Relaxed structures: Ba4InO

The outermost plane of Ba on both faces of a (001) film of Ba4InO was replaced by Ca, Sr or Pb. The film has 12 atoms in its cell. They relaxed, at the in-plane lattice that an earlier step gave it.

A (001) film of Ba4InO, about 9 Å thick (on the ordered crystal's own axes), relaxed in PBEsol:
12
Lattice="7.4884 0 0 0 7.4884 0 0 0 20.0847" pbc="T T F"
Ba 5.534 1.249 6.433
Ba 1.954 6.24 6.433
O 3.744 0 7.508
In 0 3.744 8.018
Ba 2.686 1.839 9.033
Ba 4.803 5.65 9.033
Ba 6.43 1.839 11.052
Ba 1.059 5.65 11.052
In 3.744 3.744 12.067
O 0 0 12.577
Ba 1.79 1.249 13.652
Ba 5.698 6.24 13.652

A (001) film of Ba4InO, about 9 Å thick (on the ordered crystal's own axes), relaxed in r2SCAN:
12
Lattice="7.4884 0 0 0 7.4884 0 0 0 20.0847" pbc="T T F"
Ba 5.519 1.298 6.262
Ba 1.969 6.191 6.262
O 3.744 0 7.403
In 0 3.744 7.908
Ba 2.668 1.815 8.937
Ba 4.82 5.673 8.937
Ba 6.412 1.815 11.148
Ba 1.076 5.673 11.148
In 3.744 3.744 12.177
O 0 0 12.681
Ba 1.775 1.298 13.822
Ba 5.713 6.191 13.822

A (001) film of Ba4InO, about 9 Å thick (on the ordered crystal's own axes), with Ca for the outermost Ba, relaxed in PBEsol:
12
Lattice="7.4884 0 0 0 7.4884 0 0 0 20.219" pbc="T T F"
Ca 5.618 0.953 7.091
Ca 1.871 6.535 7.091
O 3.744 0 7.636
In 0 3.744 8.037
Ba 2.766 1.926 9.184
Ba 4.722 5.562 9.184
Ba 6.51 1.926 11.035
Ba 0.978 5.562 11.035
In 3.744 3.744 12.182
O 0 0 12.583
Ca 1.874 0.953 13.128
Ca 5.615 6.535 13.128

A (001) film of Ba4InO, about 9 Å thick (on the ordered crystal's own axes), with Ca for the outermost Ba, relaxed in r2SCAN:
12
Lattice="7.4884 0 0 0 7.4884 0 0 0 20.219" pbc="T T F"
Ca 5.644 0.966 6.96
Ca 1.844 6.522 6.96
O 3.744 0 7.529
In 0 3.744 7.944
Ba 2.771 1.917 9.095
Ba 4.717 5.571 9.095
Ba 6.515 1.917 11.124
Ba 0.973 5.571 11.124
In 3.744 3.744 12.275
O 0 0 12.69
Ca 1.9 0.966 13.259
Ca 5.588 6.522 13.259

A (001) film of Ba4InO, about 9 Å thick (on the ordered crystal's own axes), with Sr for the outermost Ba, relaxed in PBEsol:
12
Lattice="7.4884 0 0 0 7.4884 0 0 0 20.219" pbc="T T F"
Sr 5.625 1.098 6.801
Sr 1.863 6.391 6.801
O 3.744 0 7.639
In 0 3.744 8.062
Ba 2.729 1.878 9.126
Ba 4.759 5.61 9.126
Ba 6.473 1.878 11.093
Ba 1.015 5.61 11.093
In 3.744 3.744 12.157
O 0 0 12.58
Sr 1.881 1.098 13.418
Sr 5.607 6.391 13.418

A (001) film of Ba4InO, about 9 Å thick (on the ordered crystal's own axes), with Sr for the outermost Ba, relaxed in r2SCAN:
12
Lattice="7.4884 0 0 0 7.4884 0 0 0 20.219" pbc="T T F"
Sr 5.633 1.131 6.642
Sr 1.855 6.357 6.642
O 3.744 0 7.516
In 0 3.744 7.952
Ba 2.723 1.863 9.025
Ba 4.765 5.625 9.025
Ba 6.467 1.863 11.194
Ba 1.021 5.625 11.194
In 3.744 3.744 12.267
O 0 0 12.703
Sr 1.889 1.131 13.577
Sr 5.6 6.357 13.577

A (001) film of Ba4InO, about 9 Å thick (on the ordered crystal's own axes), with Pb for the outermost Ba, relaxed in PBEsol:
12
Lattice="7.4884 0 0 0 7.4884 0 0 0 20.219" pbc="T T F"
O 3.744 0 6.423
Ba 2.292 1.469 7.19
Ba 5.197 6.019 7.19
Pb 6.208 1.297 9.309
Pb 1.28 6.192 9.309
In 3.744 3.744 9.602
In 0 3.744 10.617
Pb 2.464 1.297 10.91
Pb 5.024 6.192 10.91
Ba 6.036 1.469 13.029
Ba 1.453 6.019 13.029
O 0 0 13.796

A (001) film of Ba4InO, about 9 Å thick (on the ordered crystal's own axes), with Pb for the outermost Ba, relaxed in r2SCAN:
12
Lattice="7.4884 0 0 0 7.4884 0 0 0 20.219" pbc="T T F"
O 3.744 0 6.347
Ba 2.252 1.449 7.129
Ba 5.236 6.04 7.129
Pb 6.05 1.421 9.269
Pb 1.438 6.067 9.269
In 3.744 3.744 9.52
In 0 3.744 10.699
Pb 2.306 1.421 10.95
Pb 5.182 6.067 10.95
Ba 5.996 1.449 13.09
Ba 1.492 6.04 13.09
O 0 0 13.872
